Relaxed structures: CuCr2S4

One point defect at a time was put into CuCr2S4: Cr vacancy; Cu vacancy. The perfect cell has 28 atoms. Its lattice was held, and the atoms relaxed.

CuCr2S4 (I41/amd), spin-polarized, relaxed in PBE (Quantum ESPRESSO):
{"group": "I4_1/amd", "origin": 2, "cell": {"a": 6.962, "c": 9.845}, "sites": [["Cr", "8d", 0, 0, 0.5], ["Cu", "4a", 0, 0.25, 0.875], ["S", "16h", 0, 0.016, 0.2579]]}

A neutral Cr vacancy in CuCr2S4 (I41/amd), 28-atom cell, spin-polarized, relaxed in PBE (Quantum ESPRESSO):
{"group": "P2/m", "cell": {"a": 6.962, "b": 6.962, "c": 9.845, "beta": 90.0}, "sites": [["Cr", "1b", 0, 0.5, 0], ["Cr", "1e", 0.5, 0.5, 0], ["Cr", "1g", 0.5, 0, 0.5], ["Cr", "4o", 0.2462, 0.2446, 0.7442], ["Cu", "2m", 0.2458, 0, 0.1245], ["Cu", "2n", 0.2551, 0.5, 0.379], ["S", "2m", 0.027, 0, 0.7571], ["S", "2m", 0.4869, 0, 0.7419], ["S", "2n", 0.0153, 0.5, 0.7559], ["S", "2n", 0.4797, 0.5, 0.7591], ["S", "4o", 0.2502, 0.2675, 0.9906], ["S", "4o", 0.2632, 0.2383, 0.5125]]}

A neutral Cu vacancy in CuCr2S4 (I41/amd), 28-atom cell, spin-polarized, relaxed in PBE (Quantum ESPRESSO):
{"group": "P-4m2", "cell": {"a": 6.962, "c": 9.845}, "sites": [["Cr", "4j", 0, 0.2523, 0.3703], ["Cr", "4k", 0.2362, 0.5, 0.1269], ["Cu", "1c", 0.5, 0.5, 0.5], ["Cu", "2g", 0, 0.5, 0.7514], ["S", "4j", 0, 0.2334, 0.6165], ["S", "4j", 0, 0.2599, 0.1306], ["S", "4k", 0.2345, 0.5, 0.3677], ["S", "4k", 0.2693, 0.5, 0.8839]]}
